Tetragonal Fe4Mn2Ni from first principles

Fe4Mn2Ni was built from Fe4Co2Ni (Imm2; itself made from Fe by substitution) by replacing Co by Mn.

The geometry is from PBEsol (our DFT code, 420 eV cutoff) under symmetry constraints. Single-point runs followed with r2SCAN (VASP). Values from the machine-learned potential PET-OMat-S follow a separate relaxation.

Computing times, on virtual CPUs of a shared AMD EPYC server
Method | k-points | One run
PBEsol (our DFT code) | 13×13×13 | 3 min on 2 CPUs
r2SCAN (VASP) | 13×13×13 | not given
PET-OMat-S | n/a | under 1 s on 1 CPU
One run is the wall time to compute the 7-atom cell from scratch, at fixed geometry with those k-points, plus any analysis of its bands, orbitals and charges, which differs between methods.

The formation energy's elemental references include antiferromagnetic fcc Mn. Bulk Fe4Mn2Ni was computed with parallel spins. At its relaxed geometry under PBEsol, the lower of two antiparallel starts ends within 15 meV per magnetic atom, so the true order is left open.

The crystal is tetragonal (I4mm). Its primitive cell in extended XYZ format, in Å:
7
Lattice="-2.7932 0 0 0 2.7932 0 1.3966 -1.3966 -9.8977" pbc="T T T"
Fe 0 0 -5.641
Fe -1.397 1.397 -4.222
Fe 0 0 -2.822
Fe -1.397 1.397 -1.41
Mn 0 0 -0.012
Mn 0 0 -8.525
Ni -1.397 1.397 -7.06

Property | Method and value
Formation energy (eV/atom) | PBEsol gives 0.070, PET-OMat-S gives 0.036
Spin moment per atom (μB) | PBEsol gives 1.85, r2SCAN gives 2.06
Volume per atom (Å³) | PBEsol gives 11.03, PET-OMat-S gives 11.50
Bulk modulus (GPa) | PET-OMat-S gives 136

It has no band gap in PBEsol, and the states at the Fermi level are mainly Fe d and Mn d. The hybrid HSE06 in our DFT code has no result, as its electronic state failed the program's own checks. The hybrid HSE12s in our DFT code has no result, as its electronic state failed the program's own checks.

At 0 K, PET-OMat-S finds no imaginary vibration in a supercell of 28 atoms. In PBEsol it is unstable against its elements.